Relaxed structures: Hf2Ge

One point defect at a time was put into Hf2Ge: Hf vacancy; O interstitial. The perfect cell has 24 atoms. Its lattice was held, and the atoms relaxed.

A neutral O interstitial in Hf2Ge (I4/mcm), 24-atom cell, relaxed in PBEsol (VASP):
{"group": "I-4m2", "cell": {"a": 9.247, "c": 10.517}, "sites": [["Ge", "8g", 0.2494, 0.2494, 0.5], ["Ge", "8h", 0.2499, 0.2501, 0.75], ["Hf", "8i", 0, 0.1557, 0.6283], ["Hf", "8i", 0, 0.162, 0.1324], ["Hf", "8i", 0, 0.3454, 0.3746], ["Hf", "8i", 0, 0.3481, 0.8721], ["O", "2a", 0, 0, 0]]}
